Relaxed structures: PbSi6C7

Biaxial strain was applied to PbSi6C7 in the (0001) plane. Positive strain is tensile. Indices refer to the conventional cell of the ordered crystal (R3m). The atoms and the rest of the lattice relaxed, so that the only stress is the imposed one.

PbSi6C7 (R3m), -0.5% biaxial strain in the (0001) plane, relaxed in PBEsol (VASP):
{"group": "R3m", "cell": {"a": 3.147, "c": 54.932}, "sites": [["C", "3a", 0, 0, 0.0375], ["C", "3a", 0, 0, 0.219], ["C", "3a", 0, 0, 0.3252], ["C", "3a", 0, 0, 0.4622], ["C", "3a", 0, 0, 0.6136], ["C", "3a", 0, 0, 0.7497], ["C", "3a", 0, 0, 0.8411], ["Pb", "3a", 0, 0, 0.5721], ["Si", "3a", 0, 0, 0.0032], ["Si", "3a", 0, 0, 0.1857], ["Si", "3a", 0, 0, 0.2909], ["Si", "3a", 0, 0, 0.4277], ["Si", "3a", 0, 0, 0.7154], ["Si", "3a", 0, 0, 0.8067]]}

PbSi6C7 (R3m), -1% biaxial strain in the (0001) plane, relaxed in PBEsol (VASP):
{"group": "R3m", "cell": {"a": 3.131, "c": 55.003}, "sites": [["C", "3a", 0, 0, 0.0375], ["C", "3a", 0, 0, 0.2189], ["C", "3a", 0, 0, 0.3252], ["C", "3a", 0, 0, 0.4621], ["C", "3a", 0, 0, 0.6136], ["C", "3a", 0, 0, 0.7497], ["C", "3a", 0, 0, 0.8411], ["Pb", "3a", 0, 0, 0.5722], ["Si", "3a", 0, 0, 0.0032], ["Si", "3a", 0, 0, 0.1857], ["Si", "3a", 0, 0, 0.2909], ["Si", "3a", 0, 0, 0.4277], ["Si", "3a", 0, 0, 0.7154], ["Si", "3a", 0, 0, 0.8067]]}

PbSi6C7 (R3m), -1.5% biaxial strain in the (0001) plane, relaxed in PBEsol (VASP):
{"group": "R3m", "cell": {"a": 3.115, "c": 55.076}, "sites": [["C", "3a", 0, 0, 0.0374], ["C", "3a", 0, 0, 0.2189], ["C", "3a", 0, 0, 0.3252], ["C", "3a", 0, 0, 0.4621], ["C", "3a", 0, 0, 0.6136], ["C", "3a", 0, 0, 0.7497], ["C", "3a", 0, 0, 0.841], ["Pb", "3a", 0, 0, 0.5723], ["Si", "3a", 0, 0, 0.0033], ["Si", "3a", 0, 0, 0.1857], ["Si", "3a", 0, 0, 0.291], ["Si", "3a", 0, 0, 0.4277], ["Si", "3a", 0, 0, 0.7154], ["Si", "3a", 0, 0, 0.8067]]}

PbSi6C7 (R3m), -1.5% biaxial strain in the (0001) plane, other dimensions held, relaxed in PBEsol (VASP):
{"group": "R3m", "cell": {"a": 3.115, "c": 54.863}, "sites": [["C", "3a", 0, 0, 0.0374], ["C", "3a", 0, 0, 0.2189], ["C", "3a", 0, 0, 0.3252], ["C", "3a", 0, 0, 0.4621], ["C", "3a", 0, 0, 0.6136], ["C", "3a", 0, 0, 0.7497], ["C", "3a", 0, 0, 0.841], ["Pb", "3a", 0, 0, 0.5723], ["Si", "3a", 0, 0, 0.0032], ["Si", "3a", 0, 0, 0.1856], ["Si", "3a", 0, 0, 0.291], ["Si", "3a", 0, 0, 0.4277], ["Si", "3a", 0, 0, 0.7154], ["Si", "3a", 0, 0, 0.8067]]}
